Relaxed structures: ScAl

In strained ScAl, one Al atom in 16 was replaced by Fe, Zn or Cd. All runs used one cell of 32 atoms, in which the atoms and the lattice normal to the strained plane relaxed.

Fe substituting for Al in ScAl (R-3m), under +4.5% of biaxial strain in the (111) plane, 1 in 16, spin-polarized, relaxed in PBEsol:
{"group": "R-3m", "cell": {"a": 9.886, "c": 22.893}, "sites": [["Al", "3b", 0, 0, 0.5], ["Al", "6c", 0, 0, 0.2477], ["Al", "9d", 0, 0.5, 0.5], ["Al", "9e", 0, 0.5, 0], ["Al", "18h", 0.0017, 0.5008, 0.2504], ["Fe", "3a", 0, 0, 0], ["Sc", "6c", 0, 0, 0.1173], ["Sc", "6c", 0, 0, 0.3736], ["Sc", "18h", 0.0018, 0.5009, 0.8748], ["Sc", "18h", 0.0075, 0.5038, 0.6257]]}

Zn substituting for Al in ScAl (R-3m), under +4.5% of biaxial strain in the (111) plane, 1 in 16, relaxed in PBEsol:
{"group": "R-3m", "cell": {"a": 9.886, "c": 23.012}, "sites": [["Al", "3b", 0, 0, 0.5], ["Al", "6c", 0, 0, 0.2495], ["Al", "9d", 0, 0.5, 0.5], ["Al", "9e", 0, 0.5, 0], ["Al", "18h", 0.0005, 0.5002, 0.2501], ["Sc", "6c", 0, 0, 0.1233], ["Sc", "6c", 0, 0, 0.3746], ["Sc", "18h", 0.0006, 0.5003, 0.875], ["Sc", "18h", 0.0032, 0.5016, 0.6253], ["Zn", "3a", 0, 0, 0]]}

Cd substituting for Al in ScAl (R-3m), under +4.5% of biaxial strain in the (111) plane, 1 in 16, relaxed in PBEsol:
{"group": "R-3m", "cell": {"a": 9.886, "c": 23.102}, "sites": [["Al", "3b", 0, 0, 0.5], ["Al", "6c", 0, 0, 0.2504], ["Al", "9d", 0, 0.5, 0.5], ["Al", "9e", 0, 0.5, 0], ["Al", "18h", 0.0019, 0.5009, 0.7495], ["Cd", "3a", 0, 0, 0], ["Sc", "6c", 0, 0, 0.1264], ["Sc", "6c", 0, 0, 0.3753], ["Sc", "18h", 0.0005, 0.5003, 0.1251], ["Sc", "18h", 0.0028, 0.5014, 0.3754]]}
